Relaxed structures: SrCdZnAs2

Films of SrCdZnAs2 with (11-20) faces were cut to different thicknesses. Each has the bulk's composition, and bare surfaces. The in-plane lattice was held at the bulk's, and all atoms relaxed.

The (11-20) surface of SrCdZnAs2 (P3m1), 4.3 Å film, relaxed in PBEsol:
10
Lattice="7.27 0 0 0 7.4825 0 0 0 15.1601" pbc="T T F"
As 1.955 3.692 6.292
As 5.398 6.216 6.473
Sr 0.018 1.197 6.717
Cd 2.714 6.139 6.721
Zn 4.454 3.957 6.964
Zn 4.454 0.216 8.196
Cd 2.714 2.397 8.439
Sr 0.018 4.938 8.443
As 5.398 2.475 8.687
As 1.955 7.433 8.868

The (11-20) surface of SrCdZnAs2 (P3m1), 6.5 Å film, relaxed in PBEsol:
15
Lattice="7.27 0 0 0 7.4825 0 0 0 17.3201" pbc="T T F"
As 2.058 3.68 6.264
Sr 7.202 1.306 6.451
As 5.361 6.216 6.454
Cd 2.766 6.169 6.84
Zn 4.426 3.94 6.911
As 1.538 0.115 8.66
As 5.394 2.369 8.66
Cd 2.539 2.561 8.66
Sr 0.015 4.902 8.66
Zn 5.048 7.292 8.66
Zn 4.426 3.94 10.409
Cd 2.766 6.169 10.48
Sr 7.202 1.306 10.869
As 5.361 6.216 10.866
As 2.058 3.68 11.057

The (11-20) surface of SrCdZnAs2 (P3m1), 8.6 Å film, relaxed in PBEsol:
20
Lattice="7.27 0 0 0 7.4825 0 0 0 19.4802" pbc="T T F"
As 2.074 3.622 6.267
As 5.341 6.251 6.506
Sr 7.217 1.273 6.584
Cd 2.729 6.124 6.665
Zn 4.445 3.954 6.965
Sr 0.022 4.961 8.512
As 1.791 0.053 8.637
Zn 4.689 7.437 8.624
As 5.403 2.441 8.714
Cd 2.637 2.542 8.652
As 1.791 3.795 10.843
As 5.403 6.183 10.766
Cd 2.637 6.284 10.828
Zn 4.689 3.696 10.857
Sr 0.022 1.22 10.968
Zn 4.445 0.213 12.516
Cd 2.729 2.383 12.815
Sr 7.217 5.014 12.896
As 5.341 2.51 12.974
As 2.074 7.363 13.213
